Relaxed structures: SmTe

Films of SmTe with (10-10) faces were cut to different thicknesses. Each has the bulk's composition, and bare surfaces. The in-plane lattice was held at the bulk's, and all atoms relaxed.

The (10-10) surface of SmTe (P63/mmc), 3.8 Å film, spin-polarized, relaxed in LDA (VASP):
4
Lattice="4.3933 0 0 0 7.5979 0 0 0 15.5362" pbc="T T F"
Te 0 1.899 6.784
Sm 2.197 0 7.768
Sm 2.197 3.799 7.768
Te 0 5.698 8.752

The (10-10) surface of SmTe (P63/mmc), 7.6 Å film, spin-polarized, relaxed in LDA (VASP):
8
Lattice="4.3933 0 0 0 7.5979 0 0 0 19.3405" pbc="T T F"
Te 0 1.899 6.586
Sm 2.197 0.132 7.856
Sm 2.197 3.667 7.856
Te 0 5.698 8.865
Te 2.197 1.899 10.476
Sm 0 3.931 11.484
Sm 0 7.466 11.484
Te 2.197 5.698 12.755
